Relaxed structures: MgAl2O4

A uniaxial stress strained MgAl2O4 along [100]. Positive strain is tensile. The atoms and the rest of the lattice relaxed, so that the only stress is the imposed one.

MgAl2O4 (Cmcm), relaxed in OFR2 (VASP):
{"group": "Cmcm", "cell": {"a": 2.776, "b": 9.175, "c": 9.371}, "sites": [["Al", "8f", 0, 0.3658, 0.5733], ["Mg", "4c", 0, 0.1117, 0.75], ["O", "4a", 0, 0, 0], ["O", "4c", 0, 0.4526, 0.75], ["O", "8f", 0, 0.2705, 0.1106]]}

MgAl2O4 (Cmcm), +0.75% uniaxial strain along [100], relaxed in r2SCAN (our DFT code):
{"group": "Cmcm", "cell": {"a": 2.796, "b": 9.167, "c": 9.358}, "sites": [["Al", "8f", 0, 0.3653, 0.5729], ["Mg", "4c", 0, 0.1104, 0.75], ["O", "4a", 0, 0, 0], ["O", "4c", 0, 0.4514, 0.75], ["O", "8f", 0, 0.2699, 0.11]]}

MgAl2O4 (Cmcm), +0.75% uniaxial strain along [100], relaxed in PBEsol (our DFT code):
{"group": "Cmcm", "cell": {"a": 2.805, "b": 9.191, "c": 9.37}, "sites": [["Al", "8f", 0, 0.3652, 0.5729], ["Mg", "4c", 0, 0.1101, 0.75], ["O", "4a", 0, 0, 0], ["O", "4c", 0, 0.4514, 0.75], ["O", "8f", 0, 0.2704, 0.1102]]}

MgAl2O4 (Cmcm), +0.75% uniaxial strain along [100], relaxed in OFR2 (VASP):
{"group": "Cmcm", "cell": {"a": 2.797, "b": 9.171, "c": 9.357}, "sites": [["Al", "8f", 0, 0.3655, 0.5731], ["Mg", "4c", 0, 0.1108, 0.75], ["O", "4a", 0, 0, 0], ["O", "4c", 0, 0.4523, 0.75], ["O", "8f", 0, 0.2706, 0.1105]]}

MgAl2O4 (Cmcm), +1.5% uniaxial strain along [100], relaxed in r2SCAN (our DFT code):
{"group": "Cmcm", "cell": {"a": 2.817, "b": 9.165, "c": 9.344}, "sites": [["Al", "8f", 0, 0.3649, 0.5728], ["Mg", "4c", 0, 0.1094, 0.75], ["O", "4a", 0, 0, 0], ["O", "4c", 0, 0.4511, 0.75], ["O", "8f", 0, 0.27, 0.1099]]}

MgAl2O4 (Cmcm), +1.5% uniaxial strain along [100], relaxed in PBEsol (our DFT code):
{"group": "Cmcm", "cell": {"a": 2.826, "b": 9.187, "c": 9.356}, "sites": [["Al", "8f", 0, 0.3649, 0.5727], ["Mg", "4c", 0, 0.1092, 0.75], ["O", "4a", 0, 0, 0], ["O", "4c", 0, 0.4511, 0.75], ["O", "8f", 0, 0.2704, 0.1101]]}

MgAl2O4 (Cmcm), +1.5% uniaxial strain along [100], relaxed in OFR2 (VASP):
{"group": "Cmcm", "cell": {"a": 2.817, "b": 9.167, "c": 9.343}, "sites": [["Al", "8f", 0, 0.3652, 0.5729], ["Mg", "4c", 0, 0.1098, 0.75], ["O", "4a", 0, 0, 0], ["O", "4c", 0, 0.452, 0.75], ["O", "8f", 0, 0.2706, 0.1105]]}

MgAl2O4 (Cmcm), +2.25% uniaxial strain along [100], relaxed in r2SCAN (our DFT code):
{"group": "Cmcm", "cell": {"a": 2.838, "b": 9.163, "c": 9.33}, "sites": [["Al", "8f", 0, 0.3646, 0.5726], ["Mg", "4c", 0, 0.1084, 0.75], ["O", "4a", 0, 0, 0], ["O", "4c", 0, 0.4508, 0.75], ["O", "8f", 0, 0.2701, 0.1098]]}

MgAl2O4 (Cmcm), +2.25% uniaxial strain along [100], relaxed in PBEsol (our DFT code):
{"group": "Cmcm", "cell": {"a": 2.846, "b": 9.185, "c": 9.342}, "sites": [["Al", "8f", 0, 0.3646, 0.5726], ["Mg", "4c", 0, 0.1082, 0.75], ["O", "4a", 0, 0, 0], ["O", "4c", 0, 0.4508, 0.75], ["O", "8f", 0, 0.2705, 0.11]]}

MgAl2O4 (Cmcm), +2.25% uniaxial strain along [100], relaxed in OFR2 (VASP):
{"group": "Cmcm", "cell": {"a": 2.838, "b": 9.164, "c": 9.329}, "sites": [["Al", "8f", 0, 0.3649, 0.5728], ["Mg", "4c", 0, 0.1089, 0.75], ["O", "4a", 0, 0, 0], ["O", "4c", 0, 0.4518, 0.75], ["O", "8f", 0, 0.2707, 0.1104]]}

MgAl2O4 (Cmcm), +2.25% uniaxial strain along [100], other dimensions held, relaxed in r2SCAN (our DFT code):
{"group": "Cmcm", "cell": {"a": 2.838, "b": 9.17, "c": 9.372}, "sites": [["Al", "8f", 0, 0.3646, 0.5727], ["Mg", "4c", 0, 0.1085, 0.75], ["O", "4a", 0, 0, 0], ["O", "4c", 0, 0.4507, 0.75], ["O", "8f", 0, 0.27, 0.1096]]}

MgAl2O4 (Cmcm), +2.25% uniaxial strain along [100], other dimensions held, relaxed in PBEsol (our DFT code):
{"group": "Cmcm", "cell": {"a": 2.846, "b": 9.194, "c": 9.383}, "sites": [["Al", "8f", 0, 0.3646, 0.5727], ["Mg", "4c", 0, 0.1084, 0.75], ["O", "4a", 0, 0, 0], ["O", "4c", 0, 0.4507, 0.75], ["O", "8f", 0, 0.2704, 0.1098]]}

MgAl2O4 (Cmcm), +2.25% uniaxial strain along [100], other dimensions held, relaxed in OFR2 (VASP):
{"group": "Cmcm", "cell": {"a": 2.838, "b": 9.175, "c": 9.371}, "sites": [["Al", "8f", 0, 0.3649, 0.5729], ["Mg", "4c", 0, 0.109, 0.75], ["O", "4a", 0, 0, 0], ["O", "4c", 0, 0.4517, 0.75], ["O", "8f", 0, 0.2706, 0.1102]]}
